Relaxed structures: SbCrO3

In SbCrO3, every Cr atom was replaced by Sc, Ru or La. Each began in the structure of SbCrO3, and the atoms and the lattice relaxed within its symmetry.

SbCrO3 (R3c), spin-polarized, relaxed in PBEsol (our DFT code):
{"group": "R3c", "cell": {"a": 5.472, "c": 13.583}, "sites": [["Cr", "6a", 0, 0, 0.2845], ["O", "18b", 0.0217, 0.4588, 0.0488], ["Sb", "6a", 0, 0, 0.4933]]}

SbCrO3 (R3c), spin-polarized, relaxed in SOGGA11 (VASP):
{"group": "R3c", "cell": {"a": 5.529, "c": 14.113}, "sites": [["Cr", "6a", 0, 0, 0.2132], ["O", "18b", 0.1322, 0.3546, 0.2831], ["Sb", "6a", 0, 0, 0.0134]]}

SbCrO3 (R3c), spin-polarized, relaxed in r2SCAN (VASP):
{"group": "R3c", "cell": {"a": 5.545, "c": 13.974}, "sites": [["Cr", "6a", 0, 0, 0.2151], ["O", "18b", 0.1548, 0.3562, 0.2822], ["Sb", "6a", 0, 0, 0.0139]]}

SbCrO3 (R3c), spin-polarized, relaxed in vdW-DF-cx (SIESTA):
{"group": "R3c", "cell": {"a": 5.492, "c": 13.348}, "sites": [["Cr", "6a", 0, 0, 0.2831], ["O", "18b", 0.0202, 0.4451, 0.0458], ["Sb", "6a", 0, 0, 0.0036]]}

SbScO3 (R3m), relaxed in PBEsol (our DFT code):
{"group": "R3m", "cell": {"a": 5.821, "c": 7.416}, "sites": [["O", "9b", 0.1815, 0.3629, 0.4446], ["Sb", "3a", 0, 0, 0.9556], ["Sc", "3a", 0, 0, 0.559]]}

SbScO3 (R3m), relaxed in SOGGA11 (VASP):
{"group": "R3m", "cell": {"a": 5.929, "c": 7.902}, "sites": [["O", "9b", 0.1797, 0.3594, 0.4486], ["Sb", "3a", 0, 0, 0.9392], ["Sc", "3a", 0, 0, 0.5634]]}

SbScO3 (R3m), relaxed in HISS (our DFT code):
{"group": "R3m", "cell": {"a": 5.833, "c": 7.455}, "sites": [["O", "9b", 0.1827, 0.3654, 0.4467], ["Sb", "3a", 0, 0, 0.9495], ["Sc", "3a", 0, 0, 0.5587]]}

SbScO3 (R3m), relaxed in vdW-DF-cx (SIESTA):
{"group": "R3m", "cell": {"a": 5.831, "c": 7.385}, "sites": [["O", "9b", 0.1806, 0.3611, 0.4411], ["Sb", "3a", 0, 0, 0.9655], ["Sc", "3a", 0, 0, 0.5597]]}

SbRuO3 (R3c), relaxed in PBEsol (our DFT code):
{"group": "R3c", "cell": {"a": 5.679, "c": 12.122}, "sites": [["O", "18b", 0.0413, 0.4179, 0.0445], ["Ru", "6a", 0, 0, 0.2704], ["Sb", "6a", 0, 0, 0.0204]]}

SbRuO3 (R3c), relaxed in SOGGA11 (VASP):
{"group": "R3c", "cell": {"a": 5.671, "c": 12.068}, "sites": [["O", "18b", 0.0399, 0.288, 0.3784], ["Ru", "6a", 0, 0, 0.2701], ["Sb", "6a", 0, 0, 0.0188]]}

SbRuO3 (R3c), relaxed in r2SCAN (VASP):
{"group": "R3c", "cell": {"a": 5.668, "c": 12.915}, "sites": [["O", "18b", 0.0391, 0.4217, 0.0483], ["Ru", "6a", 0, 0, 0.2774], ["Sb", "6a", 0, 0, 0.0019]]}

SbRuO3 (R3c), relaxed in HISS (our DFT code) (doubtful: it relaxed to a cell whose proportions differ from the given one's by over 8%):
{"group": "R3c", "cell": {"a": 5.535, "c": 13.677}, "sites": [["O", "18b", 0.0348, 0.4092, 0.0503], ["Ru", "6a", 0, 0, 0.2842], ["Sb", "6a", 0, 0, 0.4892]]}

SbRuO3 (R3c), relaxed in HSE06 (our DFT code) (doubtful: it relaxed to a cell whose proportions differ from the given one's by over 8%):
{"group": "R3c", "cell": {"a": 5.592, "c": 13.471}, "sites": [["O", "18b", 0.0335, 0.4192, 0.0495], ["Ru", "6a", 0, 0, 0.283], ["Sb", "6a", 0, 0, 0.4926]]}

SbRuO3 (R3c), relaxed in vdW-DF-cx (SIESTA):
{"group": "R3c", "cell": {"a": 5.73, "c": 12.184}, "sites": [["O", "18b", 0.039, 0.4189, 0.0431], ["Ru", "6a", 0, 0, 0.2694], ["Sb", "6a", 0, 0, 0.0255]]}

SbLaO3 (R3m), relaxed in HISS (our DFT code):
{"group": "R3m", "cell": {"a": 6.551, "c": 8.362}, "sites": [["La", "3a", 0, 0, 0.5483], ["O", "9b", 0.1943, 0.3887, 0.4576], ["Sb", "3a", 0, 0, 0.9271]]}

SbLaO3 (R3m), relaxed in HSE06 (our DFT code):
{"group": "R3m", "cell": {"a": 6.553, "c": 8.461}, "sites": [["La", "3a", 0, 0, 0.5508], ["O", "9b", 0.1932, 0.3864, 0.4571], ["Sb", "3a", 0, 0, 0.9263]]}

SbLaO3 (R3m), relaxed in vdW-DF-cx (SIESTA):
{"group": "R3m", "cell": {"a": 6.604, "c": 8.214}, "sites": [["La", "3a", 0, 0, 0.5482], ["O", "9b", 0.1931, 0.3862, 0.4536], ["Sb", "3a", 0, 0, 0.9394]]}

SbRuO3 (R3c), held on the lattice of SbCrO3, relaxed in PBEsol (our DFT code):
{"group": "R3c", "cell": {"a": 5.472, "c": 13.583}, "sites": [["O", "18b", 0.0867, 0.3657, 0.2858], ["Ru", "6a", 0, 0, 0.2185], ["Sb", "6a", 0, 0, 0.4997]]}

SbRuO3 (R3c), held on the lattice of SbCrO3, relaxed in SOGGA11 (VASP):
{"group": "R3c", "cell": {"a": 5.528, "c": 14.111}, "sites": [["O", "18b", 0.028, 0.4203, 0.0492], ["Ru", "6a", 0, 0, 0.2861], ["Sb", "6a", 0, 0, 0.4905]]}

SbRuO3 (R3c), held on the lattice of SbCrO3, relaxed in r2SCAN (VASP):
{"group": "R3c", "cell": {"a": 5.545, "c": 13.97}, "sites": [["O", "18b", 0.0319, 0.4209, 0.0496], ["Ru", "6a", 0, 0, 0.2838], ["Sb", "6a", 0, 0, 0.4915]]}

SbRuO3 (R3c), held on the lattice of SbCrO3, relaxed in HISS (our DFT code):
{"group": "R3c", "cell": {"a": 5.528, "c": 14.014}, "sites": [["O", "18b", 0.0337, 0.4091, 0.0508], ["Ru", "6a", 0, 0, 0.2858], ["Sb", "6a", 0, 0, 0.4861]]}

SbRuO3 (R3c), held on the lattice of SbCrO3, relaxed in HSE06 (our DFT code):
{"group": "R3c", "cell": {"a": 5.535, "c": 14.063}, "sites": [["O", "18b", 0.0302, 0.4172, 0.0502], ["Ru", "6a", 0, 0, 0.2859], ["Sb", "6a", 0, 0, 0.4876]]}

SbRuO3 (R3c), held on the lattice of SbCrO3, relaxed in vdW-DF-cx (SIESTA):
{"group": "R3c", "cell": {"a": 5.492, "c": 13.351}, "sites": [["O", "18b", 0.035, 0.4232, 0.0451], ["Ru", "6a", 0, 0, 0.2773], ["Sb", "6a", 0, 0, 0.0117]]}
